Relaxed structures: YScInN3

The Y and In atoms of YScInN3 were arranged in different patterns on the sites that they share. All patterns used one cell of 12 atoms with 4 of these sites, and the atoms and the lattice relaxed.

YScInN3 (Cmcm), relaxed in PBE (Quantum ESPRESSO):
{"group": "Cmcm", "cell": {"a": 4.739, "b": 14.068, "c": 4.748}, "sites": [["In", "4c", 0, 0.0867, 0.75], ["N", "4c", 0, 0.0885, 0.25], ["N", "4c", 0, 0.2507, 0.75], ["N", "4c", 0, 0.4103, 0.25], ["Sc", "4c", 0, 0.2499, 0.25], ["Y", "4c", 0, 0.4155, 0.75]]}

YScInN3 (Cmmm), relaxed in PBE (Quantum ESPRESSO):
{"group": "Cmmm", "cell": {"a": 4.738, "b": 14.146, "c": 4.726}, "sites": [["In", "4j", 0, 0.1636, 0.5], ["N", "2b", 0, 0.5, 0], ["N", "2d", 0, 0, 0.5], ["N", "4i", 0, 0.1606, 0], ["N", "4j", 0, 0.3392, 0.5], ["Sc", "2a", 0, 0, 0], ["Sc", "2c", 0, 0.5, 0.5], ["Y", "4i", 0, 0.3346, 0]]}
